Relaxed structures: HfZr2Se6

A uniaxial stress strained HfZr2Se6 along [100]. Positive strain is tensile. Indices refer to the conventional cell of the ordered crystal (C2/m). On the hexagonal axes of the simpler crystal in which Zr and Hf aren't told apart, [100] is of the type <10-10>. The atoms and the rest of the lattice relaxed, so that the only stress is the imposed one.

HfZr2Se6 (C2/m), +0.8% uniaxial strain along [100], relaxed in PBE+D3(BJ) (VASP):
{"group": "C2/m", "cell": {"a": 19.515, "b": 3.734, "c": 6.041, "beta": 90.09}, "sites": [["Hf", "2a", 0, 0, 0], ["Se", "4i", 0.0546, 0.5, 0.7385], ["Se", "4i", 0.1102, 0, 0.2626], ["Se", "4i", 0.2224, 0, 0.736], ["Zr", "4i", 0.1665, 0.5, 0]]}

HfZr2Se6 (C2/m), +1.6% uniaxial strain along [100], relaxed in PBE+D3(BJ) (VASP):
{"group": "C2/m", "cell": {"a": 19.67, "b": 3.728, "c": 6.033, "beta": 90.23}, "sites": [["Hf", "2a", 0, 0, 0], ["Se", "4i", 0.0547, 0.5, 0.7391], ["Se", "4i", 0.1101, 0, 0.2621], ["Se", "4i", 0.2224, 0, 0.7366], ["Zr", "4i", 0.1665, 0.5, 0]]}

HfZr2Se6 (C2/m), +2.4% uniaxial strain along [100], relaxed in PBE+D3(BJ) (VASP):
{"group": "C2/m", "cell": {"a": 19.825, "b": 3.724, "c": 6.024, "beta": 90.36}, "sites": [["Hf", "2a", 0, 0, 0], ["Se", "4i", 0.0547, 0.5, 0.7396], ["Se", "4i", 0.1101, 0, 0.2615], ["Se", "4i", 0.2225, 0, 0.7372], ["Zr", "4i", 0.1665, 0.5, 0]]}

HfZr2Se6 (C2/m), +2.4% uniaxial strain along [100], other dimensions held, relaxed in PBE+D3(BJ) (VASP):
{"group": "C2/m", "cell": {"a": 19.825, "b": 3.739, "c": 6.049, "beta": 90.07}, "sites": [["Hf", "2a", 0, 0, 0], ["Se", "4i", 0.0552, 0.5, 0.259], ["Se", "4i", 0.1096, 0, 0.74], ["Se", "4i", 0.2229, 0, 0.2614], ["Zr", "4i", 0.1665, 0.5, 0.0001]]}
